ScAl2Ru3 (P-3m1)

This crystal was derived from ScRu (Pm-3m) by replacing 66.7% of the Sc by Al in an ordered pattern.

How was it computed?
VASP relaxed the cell in PBE, with PBE PAW potentials (Al, Sc_sv, Ru_pv), a 450 eV cutoff, Gaussian smearing of 0.1 eV. A copy was also relaxed with the machine-learned potential PET-MAD-S 1.6.

Computing times, on virtual CPUs of a shared server
Method | k-points | One run
PBE (VASP) | 10×10×7 | 69 s on 1 CPU
LAK (VASP) | 10×10×7 | 3.6 min on 1 CPU
PET-MAD-S 1.6 | n/a | 1.4 s on 1 CPU
One run is the wall time to compute the 6-atom cell from scratch, at fixed geometry with those k-points, plus any analysis of its bands, orbitals and charges, which differs between methods.

The plasma energy is the unscreened one, from the bands' slopes on the Fermi surface, which was sampled on a fine grid of its own, and not on the k-mesh. It is not the plasmon's energy, which is shifted by transitions between bands. Among metals that have been measured, Drude fits to optical data mostly come within 10% of such values for simple and noble metals. They are up to about 40% lower for transition metals and their compounds, and lower still for strongly correlated ones. The mean over directions is a root mean square. The product ρλ of resistivity and mean free path follows from the Fermi surface alone, which was sampled on a fine grid of its own, and not on the k-mesh. It assumes one mean free path λ for all electrons, and gives neither ρ nor λ by itself. The smaller it is, the less resistivity a thin film's or wire's surfaces add. As a guide to real films it is rough: among metals that have been measured, fits to resistivity against thickness match it for some, and are larger for most, at times tenfold. The mean over directions is a harmonic one, and can be far from the value in any one direction: here the values in the basal plane and along c differ by a factor of up to 1.5.

Where are the atoms?
The crystal is trigonal, P-3m1 (No. 164), with a = 4.363 Å, c = 5.299 Å. Its sites are Al 2d (2/3, 1/3, 0.323); Sc 1a (0, 0, 0); Ru 2d (1/3, 2/3, 0.186), 1b (0, 0, 1/2).

What does the calculation predict?
Method | Formation energy (eV/atom) | Volume per atom (Å³) | Drude plasma energy (mean over directions), in eV | Resistivity times mean free path, ρλ (mean over directions), in 10⁻¹⁶ Ω m²
PBE | −0.590 | 14.56 | 4.44 | 10.50
PET-MAD-S 1.6 | −0.651 | 14.34 | n/a | n/a

It has no band gap in PBE, and the states at the Fermi level are mainly Ru d.

What is known of its stability?
At 0 K, PBE finds no imaginary vibration at the zone centre. Its PBE energy of mixing from ScRu and AlRu in the Pm-3m structure is +8 meV/atom.